Computed properties of Sr3PbO4 (Amm2)

Sr3PbO4 was modelled from PbO (Pca21) by replacing 75% of the Pb by Sr in an ordered pattern.

Method
We optimised the atoms and lattice with plane-wave r2SCAN+rVV10 in our DFT code, keeping the symmetry. We then ran the hybrid HSE06 (our DFT code) on the result. For comparison we relaxed it with rVV10 (our DFT code).

Computing times, on virtual CPUs of a shared AMD EPYC server
Method | k-points | One run
r2SCAN+rVV10 (our DFT code) | 5×5×6 | 42 s on 1 CPU
rVV10 (our DFT code) | 5×5×6 | 29 s on 1 CPU
r2SCAN (VASP) | 5×5×6 | not given
HSE06 (our DFT code) | 3×3×3 | 42 s on 1 CPU
One run is the wall time to compute the 8-atom cell from scratch, at fixed geometry with those k-points, plus any analysis of its bands, orbitals and charges, which differs between methods. Semilocal runs correct the energies, forces and stresses of HSE06 (our DFT code) for a coarse k-mesh, and a single run's time leaves them out.

Spin-orbit coupling is left out of the properties listed below, though the crystal holds Pb. The HSE06 k-mesh is coarse, which can put its gap about 0.05 eV off.

Structure
The crystal is orthorhombic (Amm2). Its primitive cell in fractional coordinates:
a, b, c = 5.18, 5.18, 5.121 Å; α, β, γ = 90°, 90°, 90.81°
O 0.0102 0.2602 0.4427
O 0.9462 0.7572 0.9427
O 0.5072 0.1962 0.9427
O 0.5111 0.7611 0.4427
Sr 0.0048 0.2548 0.9427
Sr 0.0051 0.758 0.4427
Sr 0.508 0.2551 0.4427
Pb 0.5074 0.7574 0.9427

Properties
Property | Method and value
Band gap (eV) | r2SCAN+rVV10 gives 2.21, HSE06 gives 2.67, rVV10 gives 1.74
Formation energy (eV/atom) | r2SCAN+rVV10 gives −2.595, rVV10 gives −2.550
Volume per atom (Å³) | r2SCAN+rVV10 gives 17.17, rVV10 gives 17.74
Harmonic-mean electron mass (m_e) | r2SCAN+rVV10 gives 0.885, HSE06 gives 0.700, rVV10 gives 0.597
Harmonic-mean hole mass (m_e) | r2SCAN+rVV10 gives 0.31, HSE06 gives 0.29, rVV10 gives 0.22

In r2SCAN+rVV10 the gap is indirect; the valence edge is mainly O p, Pb s and Pb p; the conduction edge is mainly Sr d.

Stability
At 0 K, r2SCAN+rVV10 finds it unstable, with imaginary vibration at the zone centre (down to 133i cm⁻¹).